Relaxed structures: Ba3Ta2TiO9

In Ba3Ta2TiO9, one O atom in 27 (next to 2 Ta) was replaced by N, S or Cl. All runs used one cell of 45 atoms, in which the atoms and the lattice relaxed.

Ba3Ta2TiO9 (P-3m1), relaxed in r2SCAN+D3(BJ):
{"group": "P-3m1", "cell": {"a": 5.734, "c": 7.028}, "sites": [["Ba", "1a", 0, 0, 0], ["Ba", "2d", "1/3", "2/3", 0.3371], ["O", "3e", 0, 0.5, 0], ["O", "6i", 0.1675, 0.3349, 0.6679], ["Ta", "2d", "1/3", "2/3", 0.8277], ["Ti", "1b", 0, 0, 0.5]]}

Ba3Ta2TiO9 (P-3m1), relaxed in HSE12s:
{"group": "P-3m1", "cell": {"a": 5.711, "c": 7.0}, "sites": [["Ba", "1a", 0, 0, 0], ["Ba", "2d", "1/3", "2/3", 0.3373], ["O", "3e", 0, 0.5, 0], ["O", "6i", 0.1671, 0.3342, 0.6672], ["Ta", "2d", "1/3", "2/3", 0.8279], ["Ti", "1b", 0, 0, 0.5]]}

N substituting for O (next to 2 Ta) in Ba3Ta2TiO9 (P-3m1), 1 in 27, relaxed in r2SCAN:
45
Lattice="-2.8743 4.9902 7.0517 -2.8743 -4.979 7.0438 5.7486 0.0056 7.0478" pbc="T T T"
Ti -0.003 0.029 3.537
O -1.449 -0.836 4.706
O 1.45 -0.835 4.709
O -0.007 1.64 4.693
Ba -2.869 -4.978 7.046
Ba 0 0.006 7.048
O 2.88 0.004 7.048
O -1.449 2.474 7.043
O 1.447 2.473 7.043
O -1.447 -2.461 7.052
O 1.449 -2.463 7.052
Ta 0.002 -3.382 8.215
Ta -2.874 1.669 8.265
Ta 2.872 1.669 8.258
O -1.436 -4.129 9.403
Ba -2.858 -1.664 9.435
Ba 2.858 -1.66 9.419
O 0.007 -1.629 9.403
O -1.45 0.847 9.386
O 1.449 0.847 9.39
O 4.302 0.843 9.388
O -2.875 3.319 9.38
Ba 0 3.332 9.42
Ti 0.003 -0.018 10.559
Ba -0.017 -3.304 11.704
O -4.314 -0.839 11.732
O -1.438 -0.839 11.736
Ba -2.874 1.669 11.727
Ba 2.891 1.676 11.724
O 2.879 -3.302 11.763
O 1.447 -0.826 11.755
O 0 1.682 11.768
O 1.43 4.155 11.758
Ta 2.877 -1.652 12.885
Ta -2.876 -1.586 12.924
Ta -0.001 3.332 12.883
O 1.437 -2.481 14.094
N -2.874 0.011 14.096
Ba -0.005 0.01 14.094
O 2.869 0.013 14.096
O 1.437 2.504 14.098
O -0.005 -1.66 16.424
O 1.444 0.852 16.437
O -1.434 0.862 16.459
Ti 0 0.014 17.619

N substituting for O (next to 2 Ta) in Ba3Ta2TiO9 (P-3m1), 1 in 27, relaxed in PBEsol:
45
Lattice="-2.8565 4.962 7.0103 -2.8565 -4.9482 7.0005 5.7129 0.0069 7.0053" pbc="T T T"
Ti -0.002 0.023 3.514
O -1.433 -0.827 4.67
O 1.433 -0.825 4.673
O -0.007 1.627 4.662
O -1.437 -2.444 7.012
O 1.439 -2.446 7.011
Ba 0 0.007 7.005
O 2.862 0.005 7.005
O -1.439 2.46 7
O 1.437 2.458 6.999
Ta 0.002 -3.352 8.17
Ta -2.857 1.66 8.215
Ta 2.855 1.66 8.208
O 0.007 -1.613 9.348
O -1.433 0.839 9.338
O 1.433 0.841 9.34
O 4.282 0.836 9.339
O -2.856 3.31 9.33
O -1.434 -4.105 9.353
Ba -2.841 -1.652 9.379
Ba 2.841 -1.648 9.365
Ba -0.001 3.318 9.36
Ti 0.002 -0.01 10.497
Ba -0.016 -3.282 11.632
O 2.862 -3.289 11.686
O -4.293 -0.831 11.654
O -1.422 -0.829 11.658
O 1.431 -0.815 11.678
Ba -2.856 1.658 11.661
O 0 1.666 11.691
Ba 2.871 1.669 11.651
O 1.428 4.137 11.681
Ta -2.858 -1.583 12.841
Ta 2.858 -1.639 12.808
Ta 0.001 3.316 12.806
O 1.428 -2.464 14.008
Ba -5.701 0.015 14.012
N -2.857 0.014 14.011
Ba -0.012 0.013 14.009
O 2.851 0.015 14.011
O 1.428 2.491 14.013
O -0.006 -1.639 16.331
O 1.428 0.846 16.346
O -1.42 0.859 16.367
Ti 0 0.017 17.513

N substituting for O (next to 2 Ta) in Ba3Ta2TiO9 (P-3m1), 1 in 27, relaxed in r2SCAN+D3(BJ):
45
Lattice="-2.8658 4.9753 7.0313 -2.8659 -4.9642 7.0235 5.7316 0.0055 7.0273" pbc="T T T"
Ti -0.003 0.027 3.526
O -1.443 -0.833 4.69
O 1.443 -0.832 4.694
O -0.007 1.635 4.679
O -1.442 -2.454 7.033
O 1.444 -2.456 7.032
Ba 0 0.006 7.027
O 2.871 0.004 7.027
O -1.444 2.467 7.022
O 1.442 2.465 7.022
Ta 0.001 -3.37 8.193
Ta -2.866 1.664 8.241
Ta 2.864 1.664 8.234
O -1.434 -4.118 9.378
Ba -2.85 -1.659 9.408
Ba 2.85 -1.654 9.392
O 0.007 -1.624 9.375
O -1.443 0.843 9.361
O 1.443 0.844 9.364
O 4.291 0.839 9.362
O -2.866 3.312 9.354
Ba -0.001 3.323 9.392
Ti 0.003 -0.015 10.529
Ba -0.016 -3.294 11.671
O 2.871 -3.294 11.727
O -4.303 -0.837 11.696
O -1.432 -0.835 11.7
O 1.441 -0.823 11.72
Ba -2.865 1.664 11.694
O 0 1.674 11.732
Ba 2.882 1.671 11.69
O 1.428 4.144 11.722
Ta 2.868 -1.647 12.848
Ta 0 3.323 12.845
Ta -2.867 -1.583 12.885
O 1.433 -2.474 14.053
Ba -5.726 0.012 14.056
N -2.866 0.011 14.055
Ba -0.006 0.01 14.053
O 2.86 0.013 14.055
O 1.433 2.496 14.057
O -0.005 -1.653 16.378
O 1.438 0.848 16.391
O -1.429 0.859 16.413
Ti 0 0.014 17.568

N substituting for O (next to 2 Ta) in Ba3Ta2TiO9 (P-3m1), 1 in 27, relaxed in HSE12s:
45
Lattice="-2.8544 4.9567 7.0032 -2.8541 -4.9449 6.995 5.7096 0.0056 6.9995" pbc="T T T"
Ti -0.009 0.029 3.511
O -1.433 -0.826 4.667
O 1.439 -0.83 4.674
O -0.007 1.619 4.652
O -1.436 -2.442 7.004
O 1.441 -2.446 7.005
Ba 0 0.006 6.999
O 2.861 0.001 6.998
O -1.441 2.458 6.994
O 1.437 2.454 6.995
Ta 0.001 -3.357 8.159
Ta -2.853 1.656 8.207
Ta 2.853 1.66 8.2
O -1.429 -4.103 9.345
O 0.007 -1.607 9.347
O -1.439 0.841 9.325
O 1.434 0.838 9.331
O 4.279 0.831 9.329
O -2.855 3.301 9.319
Ba -2.839 -1.653 9.37
Ba 2.839 -1.648 9.358
Ba 0.002 3.314 9.351
Ti 0.01 -0.018 10.487
Ba -0.014 -3.28 11.623
O -4.291 -0.829 11.644
O -1.424 -0.831 11.649
Ba 2.871 1.665 11.64
O 2.859 -3.281 11.677
O 1.431 -0.814 11.669
Ba -2.856 1.655 11.65
O 0.001 1.667 11.682
O 1.427 4.13 11.672
Ta -2.854 -1.576 12.834
Ta 2.857 -1.642 12.798
Ta -0.001 3.312 12.795
O 1.428 -2.464 13.996
Ba -5.698 0.016 13.998
N -2.854 0.012 13.998
Ba -0.01 0.008 13.998
O 2.849 0.016 14
O 1.428 2.487 14.001
O -0.003 -1.647 16.316
O 1.429 0.844 16.329
O -1.417 0.852 16.353
Ti 0.001 0.014 17.498

N substituting for O (next to 2 Ta) in Ba3Ta2TiO9 (P-3m1), 1 in 27, relaxed in HSE06:
45
Lattice="-2.8645 4.976 7.0291 -2.8641 -4.9625 7.0196 5.7299 0.0065 7.0249" pbc="T T T"
Ti -0.01 0.034 3.525
O -1.44 -0.829 4.686
O 1.446 -0.832 4.692
O -0.007 1.627 4.67
O -1.441 -2.45 7.029
O 1.446 -2.454 7.03
Ba 0 0.007 7.025
O 2.872 0.001 7.024
O -1.445 2.468 7.019
O 1.442 2.464 7.02
Ta 0.001 -3.37 8.188
Ta -2.863 1.664 8.238
Ta 2.863 1.667 8.231
O -1.433 -4.116 9.376
Ba -2.849 -1.658 9.404
Ba 2.85 -1.653 9.391
O 0.008 -1.613 9.379
O -1.445 0.846 9.357
O 1.441 0.842 9.363
O 4.294 0.837 9.362
O -2.865 3.312 9.351
Ba 0.002 3.327 9.385
Ti 0.011 -0.02 10.524
Ba -0.015 -3.291 11.664
O 2.869 -3.289 11.721
O -4.304 -0.832 11.688
O -1.43 -0.833 11.693
O 1.437 -0.817 11.712
Ba -2.865 1.662 11.693
O 0.001 1.677 11.727
Ba 2.881 1.673 11.683
O 1.43 4.146 11.716
Ta 2.868 -1.647 12.843
Ta -0.001 3.326 12.84
Ta -2.865 -1.579 12.881
O 1.433 -2.471 14.047
Ba -5.717 0.017 14.049
N -2.864 0.013 14.049
Ba -0.011 0.01 14.049
O 2.859 0.018 14.05
O 1.433 2.498 14.051
O -0.003 -1.653 16.373
O 1.436 0.85 16.387
O -1.424 0.859 16.41
Ti 0.001 0.017 17.561

S substituting for O (next to 2 Ta) in Ba3Ta2TiO9 (P-3m1), 1 in 27, relaxed in r2SCAN:
45
Lattice="-2.8767 5.1464 7.1736 -2.8802 -4.9783 7.0534 5.7509 0.0871 7.1111" pbc="T T T"
Ti 0.017 0.043 3.521
O -1.444 -0.818 4.726
O 1.446 -0.811 4.737
O -0.028 1.637 4.704
Ba -0.002 0.085 7.113
O 2.884 0.084 7.117
Ba 5.663 0.085 7.102
O -1.456 2.498 7.051
O 1.441 2.49 7.054
O -1.445 -2.32 7.172
O 1.452 -2.328 7.175
Ta -2.856 1.787 8.326
Ta 2.846 1.789 8.339
Ta 0.005 -3.101 8.448
Ba -2.923 -1.559 9.45
O -2.839 3.475 9.441
O -1.431 -3.992 9.515
Ba 2.908 -1.551 9.512
O 0.024 -1.467 9.521
O -1.45 0.981 9.488
O 1.44 0.989 9.5
O 4.292 0.962 9.46
Ba 0.006 3.446 9.627
Ti -0.021 0.128 10.704
O -4.33 -0.83 11.744
Ba 0.039 -3.249 11.829
O -1.453 -0.816 11.764
Ba 2.839 1.808 11.825
Ba -2.887 1.871 11.772
O 2.924 -3.219 11.894
O 1.455 -0.705 11.877
O 1.419 4.344 11.923
O -0.042 1.841 11.958
Ta -2.89 -1.707 12.831
Ta 2.901 -1.532 12.997
Ta -0.025 3.53 13.073
O 1.433 -2.36 14.195
S -2.88 0.169 14.226
Ba 0.084 0.173 14.234
O 2.863 0.174 14.219
O 1.435 2.702 14.255
O -0.058 -1.502 16.496
O 1.451 1.06 16.588
O -1.431 1.168 16.708
Ti -0.005 0.213 17.782

S substituting for O (next to 2 Ta) in Ba3Ta2TiO9 (P-3m1), 1 in 27, relaxed in PBEsol:
45
Lattice="-2.8583 5.1073 7.1259 -2.8614 -4.9467 7.0112 5.7163 0.0829 7.0672" pbc="T T T"
Ti 0.015 0.029 3.494
O -1.427 -0.816 4.684
O 1.43 -0.807 4.697
O -0.029 1.612 4.667
O -1.444 2.478 7.004
O 1.431 2.471 7.007
O -1.433 -2.309 7.129
O 1.442 -2.316 7.132
Ba -0.001 0.081 7.068
O 2.866 0.081 7.073
Ba 5.631 0.08 7.057
Ta -2.838 1.769 8.273
Ta 2.83 1.773 8.286
Ta 0.006 -3.079 8.396
Ba -2.904 -1.553 9.394
O 4.273 0.945 9.406
O -1.432 0.969 9.439
O -2.821 3.457 9.386
O -1.428 -3.975 9.46
Ba 2.89 -1.545 9.455
O 0.026 -1.449 9.47
O 1.425 0.979 9.452
Ba 0.008 3.421 9.566
Ti -0.017 0.134 10.643
O -4.307 -0.826 11.665
O -1.436 -0.809 11.687
Ba -2.868 1.849 11.697
Ba 2.824 1.79 11.748
Ba 0.04 -3.231 11.754
O 2.908 -3.218 11.812
O 1.441 -0.7 11.797
O 1.42 4.313 11.838
O -0.04 1.812 11.876
Ta -2.87 -1.706 12.751
Ta 2.884 -1.528 12.917
Ta -0.022 3.501 12.989
O 1.426 -2.351 14.107
S -2.861 0.161 14.137
Ba 0.083 0.166 14.146
O 2.848 0.164 14.13
O 1.428 2.676 14.165
O -0.055 -1.484 16.403
O 1.436 1.04 16.492
O -1.415 1.149 16.608
Ti -0.003 0.203 17.67

S substituting for O (next to 2 Ta) in Ba3Ta2TiO9 (P-3m1), 1 in 27, relaxed in r2SCAN+D3(BJ):
45
Lattice="-2.8687 5.1271 7.15 -2.8715 -4.9641 7.0337 5.7357 0.0839 7.09" pbc="T T T"
Ti 0.016 0.037 3.509
O -1.438 -0.817 4.709
O 1.441 -0.81 4.72
O -0.027 1.627 4.688
O -1.451 2.489 7.03
O 1.437 2.481 7.033
O -1.44 -2.317 7.149
Ba -0.002 0.082 7.091
O 2.876 0.081 7.096
Ba 5.65 0.082 7.081
O 1.448 -2.324 7.152
Ta -2.848 1.778 8.301
Ta 2.839 1.78 8.314
Ta 0.006 -3.094 8.423
Ba -2.914 -1.557 9.423
O 4.283 0.954 9.433
O -2.832 3.464 9.414
O -1.429 -3.985 9.487
O 0.024 -1.462 9.495
Ba 2.9 -1.549 9.484
O -1.444 0.974 9.462
O 1.435 0.982 9.474
Ba 0.006 3.432 9.595
Ti -0.019 0.127 10.674
O -4.318 -0.829 11.709
O -1.446 -0.814 11.729
Ba -2.878 1.859 11.737
Ba 0.039 -3.242 11.793
O 1.45 -0.705 11.84
Ba 2.833 1.798 11.789
O 2.916 -3.217 11.855
O -0.04 1.827 11.918
O 1.418 4.326 11.883
Ta -2.88 -1.706 12.793
Ta 2.894 -1.532 12.958
Ta -0.024 3.514 13.032
O 1.431 -2.358 14.153
S -2.872 0.164 14.183
Ba 0.083 0.167 14.192
O 2.856 0.168 14.176
O 1.432 2.688 14.211
O -0.055 -1.499 16.451
O 1.445 1.049 16.54
O -1.425 1.157 16.657
Ti -0.004 0.206 17.728

S substituting for O (next to 2 Ta) in Ba3Ta2TiO9 (P-3m1), 1 in 27, relaxed in HSE12s:
45
Lattice="-2.8581 5.1156 7.1254 -2.8617 -4.9442 7.0029 5.7101 0.0889 7.0602" pbc="T T T"
Ti 0.016 0.048 3.499
O -1.431 -0.807 4.688
O 1.433 -0.801 4.699
O -0.028 1.623 4.664
Ba 5.625 0.086 7.049
O -1.449 2.483 7.004
O 1.432 2.475 7.006
O -1.438 -2.301 7.12
O 1.442 -2.31 7.122
Ba -0.003 0.087 7.063
O 2.864 0.084 7.066
Ta -2.839 1.777 8.27
Ta 2.825 1.779 8.279
Ta 0.002 -3.08 8.384
Ba -2.905 -1.549 9.386
Ba 2.886 -1.537 9.446
O -1.439 0.975 9.427
O 1.425 0.98 9.437
O 4.266 0.954 9.398
O -2.823 3.461 9.383
O -1.429 -3.97 9.452
O 0.022 -1.45 9.462
Ba 0.007 3.428 9.561
Ti -0.022 0.125 10.627
Ba 0.036 -3.222 11.743
O -4.311 -0.815 11.654
O -1.439 -0.801 11.676
Ba 2.818 1.8 11.74
Ba -2.871 1.861 11.69
O 2.901 -3.193 11.805
O 1.437 -0.692 11.788
O 1.411 4.322 11.835
O -0.042 1.828 11.868
Ta -2.871 -1.69 12.745
Ta 2.878 -1.517 12.907
Ta -0.026 3.512 12.981
O 1.421 -2.341 14.094
S -2.863 0.172 14.127
Ba 0.078 0.176 14.137
O 2.839 0.178 14.12
O 1.423 2.689 14.156
O -0.059 -1.489 16.383
O 1.434 1.056 16.476
O -1.416 1.16 16.6
Ti -0.008 0.217 17.657

S substituting for O (next to 2 Ta) in Ba3Ta2TiO9 (P-3m1), 1 in 27, relaxed in HSE06:
45
Lattice="-2.8673 5.1339 7.1512 -2.8712 -4.9617 7.0281 5.7309 0.0894 7.0865" pbc="T T T"
Ti 0.018 0.049 3.511
O -1.438 -0.812 4.707
O 1.439 -0.804 4.717
O -0.028 1.63 4.683
O -1.453 2.491 7.028
O 1.437 2.484 7.03
O -1.442 -2.309 7.147
O 1.448 -2.317 7.149
Ba -0.003 0.087 7.089
O 2.876 0.086 7.092
Ba 5.646 0.086 7.077
Ta -2.847 1.784 8.3
Ta 2.836 1.786 8.31
Ta 0.005 -3.09 8.417
Ba -2.915 -1.553 9.419
O 4.281 0.96 9.431
O -2.831 3.47 9.414
O -1.431 -3.982 9.485
O 0.023 -1.456 9.495
Ba 2.897 -1.543 9.48
O -1.444 0.979 9.46
O 1.433 0.987 9.47
Ba 0.007 3.441 9.595
Ti -0.023 0.126 10.666
O -4.322 -0.82 11.699
O -1.445 -0.805 11.72
Ba -2.879 1.868 11.733
Ba 0.038 -3.234 11.786
O 1.445 -0.696 11.833
Ba 2.829 1.806 11.783
O 2.913 -3.206 11.85
O -0.042 1.838 11.914
O 1.417 4.338 11.879
Ta -2.881 -1.697 12.788
Ta 2.89 -1.522 12.954
Ta -0.025 3.524 13.029
O 1.427 -2.349 14.146
S -2.872 0.173 14.178
Ba 0.08 0.177 14.187
O 2.849 0.178 14.172
O 1.429 2.699 14.207
O -0.059 -1.492 16.442
O 1.441 1.06 16.536
O -1.422 1.167 16.658
Ti -0.006 0.218 17.722

Cl substituting for O (next to 2 Ta) in Ba3Ta2TiO9 (P-3m1), 1 in 27, relaxed in r2SCAN:
45
Lattice="-2.8736 5.1492 7.1785 -2.8785 -4.9807 7.0576 5.7539 0.0884 7.1188" pbc="T T T"
Ti 0.017 0.02 3.508
O -1.437 -0.823 4.723
O 1.445 -0.817 4.736
O -0.013 1.634 4.685
O -2.871 0.087 7.113
Ba 0.001 0.086 7.118
O 2.873 0.085 7.124
Ba 5.631 0.084 7.107
O -1.433 2.532 7.061
O 1.428 2.527 7.068
O -1.427 -2.356 7.168
O 1.435 -2.361 7.176
Ta -2.849 1.788 8.33
Ta 2.848 1.795 8.353
Ta 0.005 -3.044 8.49
Ba -2.933 -1.552 9.449
O -2.836 3.473 9.449
O -1.416 -4.019 9.482
Ba 2.918 -1.546 9.524
O -1.444 0.988 9.501
O 1.439 0.995 9.513
O 4.293 0.958 9.46
O 0.014 -1.463 9.552
Ba 0.016 3.435 9.665
Ti -0.016 0.152 10.729
Ba 0.056 -3.257 11.845
O -4.312 -0.812 11.782
O -1.461 -0.79 11.813
Ba 2.838 1.806 11.832
Ba -2.888 1.886 11.75
O 2.921 -3.224 11.893
O 1.462 -0.698 11.896
O 1.421 4.349 11.937
O -0.037 1.847 11.966
Ta -2.882 -1.766 12.804
Ta 2.907 -1.535 13.002
Ta -0.023 3.533 13.085
O 1.438 -2.361 14.207
Cl -2.875 0.17 14.236
Ba 0.124 0.175 14.249
O 1.441 2.704 14.267
O -0.044 -1.497 16.521
O 1.461 1.06 16.597
O -1.439 1.151 16.69
Ti 0.002 0.214 17.796

Cl substituting for O (next to 2 Ta) in Ba3Ta2TiO9 (P-3m1), 1 in 27, relaxed in PBEsol:
45
Lattice="-2.8548 5.1075 7.1283 -2.8593 -4.9489 7.0144 5.7194 0.0831 7.0735" pbc="T T T"
Ti 0.016 0.01 3.481
O -0.012 1.61 4.646
O -1.42 -0.82 4.681
O 1.429 -0.812 4.696
O -1.423 2.51 7.013
O 1.42 2.506 7.022
O -1.416 -2.345 7.122
O 1.426 -2.348 7.131
O -2.851 0.079 7.066
Ba 0.002 0.081 7.072
O 2.855 0.082 7.078
Ba 5.597 0.079 7.061
Ta -2.831 1.768 8.274
Ta 2.833 1.777 8.298
Ta 0.005 -3.03 8.434
O -1.414 -4.005 9.426
Ba -2.912 -1.548 9.391
O 4.275 0.939 9.405
O -1.425 0.974 9.449
O -2.818 3.451 9.394
Ba 2.898 -1.542 9.465
O 0.016 -1.449 9.498
O 1.424 0.981 9.463
Ba 0.018 3.406 9.602
Ti -0.012 0.151 10.663
O -4.289 -0.807 11.7
O -1.442 -0.782 11.732
Ba -2.869 1.862 11.671
Ba 0.056 -3.239 11.768
O 2.904 -3.222 11.806
O 1.448 -0.695 11.813
Ba 2.825 1.786 11.753
O 1.422 4.315 11.849
O -0.033 1.818 11.879
Ta -2.861 -1.758 12.725
Ta 2.89 -1.533 12.919
Ta -0.021 3.501 12.998
O 1.432 -2.352 14.116
Cl -2.855 0.16 14.143
Ba 0.126 0.165 14.157
O 1.434 2.676 14.173
O -0.04 -1.483 16.426
O 1.447 1.037 16.497
O -1.422 1.127 16.587
Ti 0.004 0.201 17.68

Cl substituting for O (next to 2 Ta) in Ba3Ta2TiO9 (P-3m1), 1 in 27, relaxed in r2SCAN+D3(BJ):
45
Lattice="-2.8654 5.1299 7.1546 -2.8698 -4.9662 7.0372 5.7379 0.0856 7.0969" pbc="T T T"
Ti 0.016 0.016 3.496
O -1.431 -0.821 4.706
O 1.439 -0.815 4.719
O -0.012 1.625 4.668
O -1.429 2.523 7.04
O 1.424 2.519 7.048
O -1.423 -2.353 7.144
O -2.862 0.084 7.09
Ba 0.001 0.083 7.096
O 2.864 0.083 7.102
Ba 5.618 0.082 7.084
O 1.431 -2.357 7.153
Ta -2.841 1.779 8.304
Ta 2.841 1.786 8.328
Ta 0.005 -3.038 8.462
Ba -2.923 -1.55 9.422
O 4.283 0.95 9.432
O -2.828 3.462 9.422
O -1.414 -4.013 9.453
O 0.014 -1.459 9.524
Ba 2.909 -1.545 9.494
O -1.437 0.981 9.474
O 1.433 0.987 9.487
Ba 0.016 3.422 9.632
Ti -0.015 0.15 10.697
O -4.301 -0.809 11.746
Ba -2.879 1.874 11.715
Ba 0.055 -3.25 11.808
O -1.454 -0.787 11.776
Ba 2.831 1.797 11.795
O 2.912 -3.22 11.852
O 1.456 -0.698 11.857
O -0.035 1.834 11.925
O 1.419 4.332 11.896
Ta -2.873 -1.762 12.767
Ta 2.899 -1.534 12.962
Ta -0.022 3.517 13.043
O 1.435 -2.357 14.163
Cl -2.867 0.165 14.192
Ba 0.122 0.17 14.205
O 1.437 2.691 14.222
O -0.042 -1.494 16.474
O 1.455 1.05 16.548
O -1.433 1.139 16.638
Ti 0.002 0.208 17.741

Cl substituting for O (next to 2 Ta) in Ba3Ta2TiO9 (P-3m1), 1 in 27, relaxed in HSE12s:
45
Lattice="-2.8539 5.1202 7.1333 -2.8633 -4.9467 7.007 5.7103 0.0948 7.0672" pbc="T T T"
Ti 0.018 0.031 3.49
O -0.014 1.623 4.648
O -1.43 -0.814 4.689
O 1.427 -0.803 4.696
O -1.426 2.517 7.016
O 1.42 2.516 7.02
O -1.424 -2.337 7.118
O 1.421 -2.338 7.122
O -2.856 0.089 7.066
Ba -0.002 0.089 7.069
O 2.851 0.09 7.072
Ba 5.589 0.09 7.057
Ta -2.834 1.78 8.274
Ta 2.825 1.79 8.294
Ta -0.001 -3.023 8.429
O -1.417 -3.994 9.42
Ba -2.915 -1.541 9.389
O -1.432 0.981 9.443
O 1.425 0.993 9.449
O 4.264 0.956 9.399
O -2.82 3.454 9.391
Ba 2.891 -1.529 9.456
O 0.009 -1.444 9.491
Ba 0.014 3.419 9.603
Ti -0.023 0.148 10.649
O -4.293 -0.797 11.696
O -1.451 -0.774 11.726
Ba 2.814 1.803 11.75
Ba -2.873 1.88 11.669
Ba 0.047 -3.227 11.757
O 2.893 -3.199 11.802
O 1.442 -0.682 11.806
O -0.038 1.845 11.881
O 1.412 4.334 11.851
Ta -2.867 -1.745 12.717
Ta 2.881 -1.517 12.912
Ta -0.025 3.519 12.997
O 1.421 -2.337 14.106
Cl -2.861 0.176 14.139
Ba 0.117 0.184 14.149
O 1.426 2.697 14.169
O -0.05 -1.474 16.41
O 1.439 1.06 16.488
O -1.429 1.15 16.583
Ti -0.006 0.224 17.673

Cl substituting for O (next to 2 Ta) in Ba3Ta2TiO9 (P-3m1), 1 in 27, relaxed in HSE06:
45
Lattice="-2.8634 5.1398 7.159 -2.872 -4.9648 7.032 5.7317 0.0949 7.0939" pbc="T T T"
Ti 0.019 0.03 3.501
O -1.434 -0.819 4.706
O 1.435 -0.807 4.715
O -0.013 1.63 4.666
O -1.43 2.526 7.04
O 1.424 2.525 7.045
O -1.427 -2.345 7.145
O 1.427 -2.346 7.15
O -2.865 0.09 7.092
Ba -0.001 0.09 7.095
O 2.863 0.09 7.098
Ba 5.608 0.09 7.083
Ta -2.842 1.787 8.305
Ta 2.836 1.797 8.326
Ta 0.001 -3.032 8.462
Ba -2.926 -1.546 9.421
O 4.279 0.961 9.432
O -2.828 3.466 9.422
O -1.419 -4.006 9.453
Ba 2.904 -1.535 9.491
O 0.011 -1.45 9.524
O -1.437 0.987 9.475
O 1.432 0.999 9.484
Ba 0.015 3.431 9.639
Ti -0.021 0.15 10.689
O -4.304 -0.803 11.739
Ba -2.881 1.889 11.71
Ba 0.051 -3.239 11.801
O 2.906 -3.21 11.848
O -1.456 -0.779 11.769
Ba 2.825 1.81 11.793
O 1.451 -0.686 11.852
O -0.038 1.854 11.927
O 1.417 4.349 11.896
Ta -2.876 -1.753 12.76
Ta 2.893 -1.522 12.958
Ta -0.024 3.532 13.044
O 1.429 -2.345 14.158
Cl -2.869 0.177 14.19
Ba 0.122 0.185 14.201
O 1.433 2.707 14.221
O -0.049 -1.48 16.468
O 1.448 1.065 16.547
O -1.434 1.158 16.642
Ti -0.003 0.225 17.737
